Relaxed structures: VCrRuGa

Films of VCrRuGa with (110) faces were cut to different thicknesses. Each has the bulk's composition, and bare surfaces. The in-plane lattice was held at the bulk's, and all atoms relaxed.

The (110) surface of VCrRuGa (F-43m), 4.2 Å film, spin-polarized, relaxed in PBEsol (GPAW) (doubtful):
8
Lattice="5.9342 0 0 0 4.1961 0 0 0 15.0938" pbc="T T F"
Ga 0.072 2.098 6.211
Cr 4.485 0 6.556
V 2.873 2.098 6.628
Ru 1.471 0 6.689
Ru 4.439 2.098 8.405
V 5.84 0 8.466
Cr 1.518 2.098 8.538
Ga 3.039 0 8.883

The (110) surface of VCrRuGa (F-43m), 6.3 Å film, spin-polarized, relaxed in PBEsol (GPAW) (doubtful):
12
Lattice="5.9342 0 0 0 4.1961 0 0 0 17.1875" pbc="T T F"
Ga 0.045 2.098 6.249
Cr 4.493 0 6.483
Ru 1.462 0 6.624
V 2.844 2.098 6.685
V 0.008 0 8.594
Ga 3.021 0 8.594
Cr 1.482 2.098 8.594
Ru 4.504 2.098 8.594
V 2.844 2.098 10.503
Ru 1.462 0 10.563
Cr 4.493 0 10.705
Ga 0.045 2.098 10.939

The (110) surface of VCrRuGa (F-43m), 8.4 Å film, spin-polarized, relaxed in PBEsol (GPAW) (doubtful):
16
Lattice="5.9342 0 0 0 4.1961 0 0 0 19.2813" pbc="T T F"
Ga 0.042 2.098 6.232
Cr 4.486 0 6.489
Ru 1.428 0 6.651
V 2.804 2.098 6.668
Cr 1.507 2.098 8.545
Ru 4.497 2.098 8.538
V 0.026 0 8.63
Ga 3.012 0 8.638
Ga 0.045 2.098 10.644
Ru 1.53 0 10.743
Cr 4.474 0 10.737
V 2.993 2.098 10.652
V 5.771 0 12.613
Ru 4.396 2.098 12.631
Cr 1.519 2.098 12.792
Ga 3.01 0 13.049
